Relaxed structures: SiC

The crystal structure of SiC was changed from P3m1 to P63mc, WC type, zinc blende or NiAs type. The composition was held, and the atoms and the lattice relaxed within each structure's symmetry.

SiC (P-6m2), unstable to distortion according to a learned potential, relaxed in PBEsol (GPAW):
{"group": "P-6m2", "cell": {"a": 2.848, "c": 2.562}, "sites": [["C", "1d", "1/3", "2/3", 0.5], ["Si", "1a", 0, 0, 0]]}
